Relaxed structures: TiGeSb

Films of TiGeSb with (100) faces were cut to different thicknesses. Each has the bulk's composition, and bare surfaces. The in-plane lattice was held at the bulk's, and all atoms relaxed.

The (100) surface of TiGeSb (P4/nmm), 3.7 Å film, relaxed in PBEsol (VASP):
6
Lattice="3.6753 0 0 0 8.1461 0 0 0 14.8378" pbc="T T F"
Sb 1.838 4.741 6.355
Ge 0 0.133 6.514
Ti 1.838 1.994 6.942
Ti 0 6.153 7.895
Ge 1.838 8.013 8.323
Sb 0 3.406 8.483
